Relaxed structures: Nb3MoN4

In Nb3MoN4, every Nb atom was replaced by Zr or Hf. Each began in the structure of Nb3MoN4, and the atoms and the lattice relaxed within its symmetry.

Nb3MoN4 (P-6m2), relaxed in PBE (VASP):
{"group": "P-6m2", "cell": {"a": 2.981, "c": 11.154}, "sites": [["Mo", "1f", "2/3", "1/3", 0.5], ["N", "2g", 0, 0, 0.1268], ["N", "2g", 0, 0, 0.3806], ["Nb", "1e", "2/3", "1/3", 0], ["Nb", "2h", "1/3", "2/3", 0.2523]]}

Hf3MoN4 (P-6m2), relaxed in PBE (VASP):
{"group": "P-6m2", "cell": {"a": 3.08, "c": 10.967}, "sites": [["Hf", "1e", "2/3", "1/3", 0], ["Hf", "2h", "1/3", "2/3", 0.2497], ["Mo", "1f", "2/3", "1/3", 0.5], ["N", "2g", 0, 0, 0.1248], ["N", "2g", 0, 0, 0.3799]]}

Hf3MoN4 (P-6m2), held on the lattice of Nb3MoN4, relaxed in PBEsol (our DFT code):
{"group": "P-6m2", "cell": {"a": 2.945, "c": 10.952}, "sites": [["Hf", "1e", "2/3", "1/3", 0], ["Hf", "2h", "1/3", "2/3", 0.2491], ["Mo", "1f", "2/3", "1/3", 0.5], ["N", "2g", 0, 0, 0.1255], ["N", "2g", 0, 0, 0.3821]]}

Hf3MoN4 (P-6m2), held on the lattice of Nb3MoN4, relaxed in PBE (VASP):
{"group": "P-6m2", "cell": {"a": 2.981, "c": 11.154}, "sites": [["Hf", "1e", "2/3", "1/3", 0], ["Hf", "2h", "1/3", "2/3", 0.2486], ["Mo", "1f", "2/3", "1/3", 0.5], ["N", "2g", 0, 0, 0.1251], ["N", "2g", 0, 0, 0.3817]]}

Hf3MoN4 (P-6m2), held on the lattice of Nb3MoN4, relaxed in r2SCAN (our DFT code):
{"group": "P-6m2", "cell": {"a": 2.953, "c": 11.123}, "sites": [["Hf", "1e", "2/3", "1/3", 0], ["Hf", "2h", "1/3", "2/3", 0.2482], ["Mo", "1f", "2/3", "1/3", 0.5], ["N", "2g", 0, 0, 0.1247], ["N", "2g", 0, 0, 0.3826]]}
